Ti2PtRuSi2 (Pmn21)

This crystal was built from Ti2PtPdSi2 (Pmn21; itself made from HfPtSi by substitution) by replacing Pd by Ru.

r2SCAN: meta-GGA DFT (VASP), gave the structure
PBEsol: plane-wave DFT (VASP), relaxed for itself
MACE-MPA-0: machine-learned potential, relaxed for itself

Computing times, on virtual CPUs of a shared Intel Xeon server
Method | k-points | One run
r2SCAN (VASP) | 8×5×4 | not given
r2SCAN (GPAW) | 8×5×4 | 4.7 min on 8 CPUs
PBEsol (VASP) | 8×5×4 | not given
LAK (VASP) | 8×5×4 | not given
TASK (VASP) | 8×5×4 | not given
MACE-MPA-0 | n/a | under 1 s on 1 CPU
One run is the wall time to compute the 12-atom cell from scratch, at fixed geometry with those k-points, plus any analysis of its bands, orbitals and charges, which differs between methods.

The density of states is a broadened average over interpolated bands, and can be 20% or more from the value at the Fermi level itself.

The crystal is orthorhombic (Pmn21). Its primitive cell in extended XYZ format, in Å:
12
Lattice="3.8338 0 0 0 6.2989 0 0 0 7.2542" pbc="T T T"
Si 1.917 3.024 6.367
Si 1.917 6.186 4.515
Si 0 0.112 0.887
Si 0 3.274 2.739
Ti 0 1.787 4.942
Ti 1.917 4.512 1.315
Ti 0 4.807 5.938
Ti 1.917 1.492 2.311
Ru 1.917 3.779 4.09
Ru 0 2.52 0.463
Pt 1.917 0.587 6.792
Pt 0 5.712 3.165

Property | Method and value
Formation energy (eV/atom) | r2SCAN gives −0.974, PBEsol gives −0.967, MACE-MPA-0 gives −0.950
Volume per atom (Å³) | r2SCAN gives 14.60, PBEsol gives 14.37, MACE-MPA-0 gives 14.84
Bulk modulus (GPa) | PBEsol gives 208, MACE-MPA-0 gives 193
Density of states within 0.4 eV of E_F (states/eV per atom) | r2SCAN gives 0.63, PBEsol gives 0.67
Shear modulus (GPa) | PBEsol gives 96, MACE-MPA-0 gives 74
Debye temperature from elasticity (K) | PBEsol gives 457, MACE-MPA-0 gives 406
Highest phonon at Γ (cm⁻¹) | PBEsol gives 438, MACE-MPA-0 gives 394

It has no band gap in r2SCAN, and the states at the Fermi level are mainly Ti d and Ru d.

At 0 K, PBEsol finds no imaginary vibration at the zone centre.